Relaxed structures: BaZrAsPO8

Biaxial strain was applied to BaZrAsPO8 in the (001) plane. Positive strain is tensile. Indices refer to the conventional cell of the ordered crystal (Cm). The atoms and the rest of the lattice relaxed, so that the only stress is the imposed one.

BaZrAsPO8 (Cm), relaxed in r2SCAN:
{"group": "Cm", "cell": {"a": 8.581, "b": 5.464, "c": 7.953, "beta": 93.35}, "sites": [["As", "2a", 0.3655, 0, 0.7197], ["Ba", "2a", 0.4952, 0.5, 0.0063], ["O", "2a", 0.1809, 0.5, 0.1005], ["O", "2a", 0.2332, 0, 0.556], ["O", "2a", 0.2708, 0.5, 0.4121], ["O", "2a", 0.3012, 0, 0.9121], ["O", "4b", 0.0326, 0.2691, 0.3123], ["O", "4b", 0.4781, 0.2516, 0.696], ["P", "2a", 0.1325, 0.5, 0.2801], ["Zr", "2a", 0.4993, 0.5, 0.4965]]}

BaZrAsPO8 (Cm), -0.8% biaxial strain in the (001) plane, relaxed in r2SCAN:
{"group": "Cm", "cell": {"a": 8.511, "b": 5.421, "c": 7.999, "beta": 93.69}, "sites": [["As", "2a", 0.133, 0.5, 0.2808], ["Ba", "2a", 0.0043, 0, 0.9938], ["O", "2a", 0.1977, 0.5, 0.0897], ["O", "2a", 0.2322, 0, 0.585], ["O", "2a", 0.2646, 0.5, 0.4459], ["O", "2a", 0.3188, 0, 0.897], ["O", "4b", 0.0188, 0.2476, 0.3033], ["O", "4b", 0.4707, 0.2322, 0.6892], ["P", "2a", 0.3694, 0, 0.7194], ["Zr", "2a", 0.0011, 0, 0.5035]]}

BaZrAsPO8 (Cm), -0.8% biaxial strain in the (001) plane, relaxed in PBEsol:
{"group": "Cm", "cell": {"a": 8.521, "b": 5.416, "c": 7.933, "beta": 93.34}, "sites": [["As", "2a", 0.1347, 0.5, 0.2788], ["Ba", "2a", 0.0046, 0, 0.9936], ["O", "2a", 0.2006, 0.5, 0.0851], ["O", "2a", 0.2301, 0, 0.5863], ["O", "2a", 0.2656, 0.5, 0.4466], ["O", "2a", 0.3173, 0, 0.9019], ["O", "4b", 0.0195, 0.2459, 0.3013], ["O", "4b", 0.4695, 0.2335, 0.6901], ["P", "2a", 0.3679, 0, 0.7216], ["Zr", "2a", 0.0011, 0, 0.5032]]}

BaZrAsPO8 (Cm), -1.6% biaxial strain in the (001) plane, relaxed in r2SCAN:
{"group": "Cm", "cell": {"a": 8.443, "b": 5.377, "c": 8.045, "beta": 93.99}, "sites": [["As", "2a", 0.1315, 0.5, 0.281], ["Ba", "2a", 0.004, 0, 0.9939], ["O", "2a", 0.1965, 0.5, 0.0913], ["O", "2a", 0.235, 0, 0.5825], ["O", "2a", 0.2625, 0.5, 0.4474], ["O", "2a", 0.3186, 0, 0.8947], ["O", "4b", 0.0158, 0.2467, 0.3026], ["O", "4b", 0.4738, 0.2336, 0.6907], ["P", "2a", 0.3713, 0, 0.719], ["Zr", "2a", 0.0015, 0, 0.5035]]}

BaZrAsPO8 (Cm), -1.6% biaxial strain in the (001) plane, relaxed in PBEsol:
{"group": "Cm", "cell": {"a": 8.452, "b": 5.373, "c": 7.979, "beta": 93.66}, "sites": [["As", "2a", 0.1332, 0.5, 0.2791], ["Ba", "2a", 0.0042, 0, 0.9938], ["O", "2a", 0.1992, 0.5, 0.0868], ["O", "2a", 0.233, 0, 0.5836], ["O", "2a", 0.2635, 0.5, 0.4482], ["O", "2a", 0.3172, 0, 0.8995], ["O", "4b", 0.0164, 0.245, 0.3007], ["O", "4b", 0.4727, 0.2349, 0.6916], ["P", "2a", 0.3699, 0, 0.7212], ["Zr", "2a", 0.0015, 0, 0.5032]]}

BaZrAsPO8 (Cm), -2.4% biaxial strain in the (001) plane, relaxed in r2SCAN:
{"group": "Cm", "cell": {"a": 8.375, "b": 5.333, "c": 8.09, "beta": 94.26}, "sites": [["As", "2a", 0.37, 0, 0.7188], ["Ba", "2a", 0.4963, 0.5, 0.006], ["O", "2a", 0.1816, 0.5, 0.1074], ["O", "2a", 0.2396, 0, 0.5513], ["O", "2a", 0.2622, 0.5, 0.4197], ["O", "2a", 0.3046, 0, 0.9073], ["O", "4b", 0.0231, 0.2649, 0.3079], ["O", "4b", 0.4872, 0.2542, 0.698], ["P", "2a", 0.1268, 0.5, 0.2812], ["Zr", "2a", 0.4982, 0.5, 0.4965]]}

BaZrAsPO8 (Cm), -2.4% biaxial strain in the (001) plane, relaxed in PBEsol:
{"group": "Cm", "cell": {"a": 8.384, "b": 5.329, "c": 8.025, "beta": 93.95}, "sites": [["As", "2a", 0.1317, 0.5, 0.2794], ["Ba", "2a", 0.004, 0, 0.9938], ["O", "2a", 0.1979, 0.5, 0.0882], ["O", "2a", 0.2358, 0, 0.5813], ["O", "2a", 0.2614, 0.5, 0.4496], ["O", "2a", 0.3171, 0, 0.8973], ["O", "4b", 0.0134, 0.2442, 0.3001], ["O", "4b", 0.4759, 0.2363, 0.6931], ["P", "2a", 0.3718, 0, 0.7209], ["Zr", "2a", 0.0019, 0, 0.5032]]}

BaZrAsPO8 (Cm), -2.4% biaxial strain in the (001) plane, other dimensions held, relaxed in r2SCAN:
{"group": "Cm", "cell": {"a": 8.374, "b": 5.333, "c": 7.952, "beta": 93.27}, "sites": [["As", "2a", 0.3681, 0, 0.7206], ["Ba", "2a", 0.4945, 0.5, 0.0062], ["O", "2a", 0.1832, 0.5, 0.1017], ["O", "2a", 0.2398, 0, 0.5511], ["O", "2a", 0.2633, 0.5, 0.4182], ["O", "2a", 0.3019, 0, 0.9127], ["O", "4b", 0.0246, 0.2657, 0.3073], ["O", "4b", 0.4864, 0.2532, 0.6994], ["P", "2a", 0.1288, 0.5, 0.2792], ["Zr", "2a", 0.4984, 0.5, 0.4968]]}

BaZrAsPO8 (Cm), -2.4% biaxial strain in the (001) plane, other dimensions held, relaxed in PBEsol:
{"group": "Cm", "cell": {"a": 8.383, "b": 5.329, "c": 7.886, "beta": 92.89}, "sites": [["As", "2a", 0.1337, 0.5, 0.2775], ["Ba", "2a", 0.0059, 0, 0.9935], ["O", "2a", 0.2007, 0.5, 0.0826], ["O", "2a", 0.2346, 0, 0.583], ["O", "2a", 0.2612, 0.5, 0.4497], ["O", "2a", 0.3153, 0, 0.9033], ["O", "4b", 0.0143, 0.2453, 0.2986], ["O", "4b", 0.4743, 0.2355, 0.6936], ["P", "2a", 0.3697, 0, 0.723], ["Zr", "2a", 0.0017, 0, 0.5029]]}
